Relaxed structures: CaSeO4

One point defect at a time was put into CaSeO4: Ca vacancy; Se vacancy. The perfect cell has 24 atoms. Its lattice was held, and the atoms relaxed.

A neutral Ca vacancy in CaSeO4 (I41/a), 24-atom cell, spin-polarized, relaxed in r2SCAN:
23
Lattice="2.5266 2.5266 5.8155 -2.5266 -2.5266 5.8155 5.0533 -5.0533 0" pbc="T T T"
Ca 2.527 -2.527 0.017
O 3.858 -4.378 0.885
O 1.195 -0.675 0.885
Ca 2.694 -5.192 2.921
Ca 2.359 0.139 2.921
O 4.328 -3.63 3.741
O 0.726 -1.424 3.741
O 3.193 -6.395 4.86
O 1.86 1.341 4.86
O 1.9 -3.772 4.993
O 3.153 -1.281 4.993
Se 2.527 -2.527 5.852
O 3.752 -3.128 6.803
O 1.302 -1.925 6.803
O 3.659 -5.565 7.768
O 1.395 0.512 7.768
O 1.213 -4.244 7.851
O 3.841 -0.809 7.851
Se 2.478 -4.93 8.711
Se 2.575 -0.123 8.711
O 3.154 -3.742 9.62
O 1.9 -1.311 9.62
Se 0 0 11.581

A neutral Ca vacancy in CaSeO4 (I41/a), 24-atom cell, spin-polarized, relaxed in PBEsol:
23
Lattice="2.5214 2.5214 5.7931 -2.5214 -2.5214 5.7931 5.0427 -5.0427 0" pbc="T T T"
Ca 2.521 -2.521 0.014
O 3.835 -4.367 0.884
O 1.208 -0.676 0.884
O 4.317 -3.662 3.765
O 0.725 -1.381 3.765
O 3.182 -6.359 4.838
O 1.861 1.317 4.838
O 1.871 -3.76 4.945
O 3.172 -1.282 4.945
Se 2.521 -2.521 5.839
O 3.752 -3.152 6.756
O 1.29 -1.891 6.756
O 3.664 -5.61 7.76
O 1.209 -4.269 7.814
O 3.834 -0.774 7.814
O 1.378 0.567 7.76
Se 2.468 -4.955 8.686
Ca 5.163 -2.64 8.685
Ca -0.121 -2.403 8.685
Se 2.575 -0.087 8.686
O 3.155 -3.741 9.586
O 1.888 -1.301 9.586
Se 0 0 11.537

A neutral Se vacancy in CaSeO4 (I41/a), 24-atom cell, spin-polarized, relaxed in r2SCAN:
23
Lattice="2.5266 2.5266 5.8155 -2.5266 -2.5266 5.8155 5.0533 -5.0533 0" pbc="T T T"
Se 5.083 -2.632 2.923
Se -0.03 -2.421 2.923
Ca 2.421 -5.016 3.097
Ca 2.632 -0.037 3.097
O 4.416 -3.806 3.865
O 0.637 -1.247 3.865
O 1.819 -3.676 4.977
O 3.234 -1.378 4.977
O 3.086 -6.09 5.121
O 1.967 1.036 5.121
O 2.071 -6.279 5.944
Se 2.527 -2.527 5.902
Ca 0 0 5.948
O 2.982 1.225 5.944
O 3.753 -3.172 6.803
O 1.3 -1.881 6.803
O 1.31 -4.579 7.817
O 3.743 -0.475 7.817
O 3.842 -5.849 7.967
O 1.211 0.795 7.967
O 3.127 -3.86 9.567
O 1.926 -1.194 9.567
Ca 2.527 -2.527 11.562
